Tetragonal Ag2InBS4 from first principles

The starting structure is a calculated one, made by putting other elements into a structure from the Materials Project or the Crystallography Open Database and relaxing it with the learned potential PET-OMat.

How was it computed?
HSE06: hybrid DFT (our DFT code), gave the structure
r2SCAN: meta-GGA DFT (our DFT code), relaxed for itself
SevenNet-l3i5: machine-learned potential, relaxed for itself
MS0: meta-GGA DFT (VASP), at the HSE06 geometry

Computing times, on virtual CPUs of a shared AMD EPYC server
Method | k-points | One run
HSE06 (our DFT code) | 6×6×6 | 1.7 min on 4 CPUs
HSE06 (VASP) | 3×3×3 | not given
r2SCAN (our DFT code) | 6×6×6 | 74 s on 1 CPU
MS0 (VASP) | 6×6×6 | not given
r2SCAN+D4 (our DFT code) | 6×6×6 | 1.8 min on 1 CPU
HISS (our DFT code) | 4×4×4 | 65 s on 2 CPUs
SevenNet-l3i5 | n/a | under 1 s on 1 CPU
One run is the wall time to compute the 8-atom cell from scratch, at fixed geometry with those k-points, plus any analysis of its bands, orbitals and charges, which differs between methods. Semilocal runs correct the energies, forces and stresses of HSE06 (VASP) for a coarse k-mesh, and a single run's time leaves them out.

The formation energy's elemental references include the S8 molecule. MS0 is the first meta-GGA “made simple”. MS0 typically makes a semiconductor's gap 0.6 eV too narrow.

Where are the atoms?
The crystal is tetragonal (I-4). Its primitive cell in POSCAR format:
Ag2InBS4
1.0
-2.836 2.836 5.0489
2.836 -2.836 5.0489
2.836 2.836 -5.0489
B S Ag In
1 4 2 1
Direct
0.75 0.25 0.5
0.4469 0.9389 0.0988
0.0611 0.16 0.508
0.84 0.3481 0.9012
0.6519 0.5531 0.492
0 0 0
0.25 0.75 0.5
0.5 0.5 0

In has 4 S at 2.48 Å; Ag has 4 S at 2.53 to 2.63 Å; B has 4 S at 1.94 Å.

What does the calculation predict?
Band gap (eV): HSE06 gives 2.17, r2SCAN gives 1.47, MS0 gives 1.49
Formation energy (eV/atom): HSE06 gives −0.444, r2SCAN gives −0.470, SevenNet-l3i5 gives −0.333
Volume per atom (Å³): HSE06 gives 20.30, r2SCAN gives 20.22, SevenNet-l3i5 gives 20.83
Bulk modulus (GPa): SevenNet-l3i5 gives 65
Harmonic-mean electron mass (m_e): r2SCAN gives 0.199
Harmonic-mean hole mass (m_e): r2SCAN gives 0.78

In HSE06 the gap is indirect; the conduction edge is mainly S s, Ag s and In s.

What is known of its stability?
At 0 K, PBEsol in our DFT code finds no imaginary vibration at the zone centre.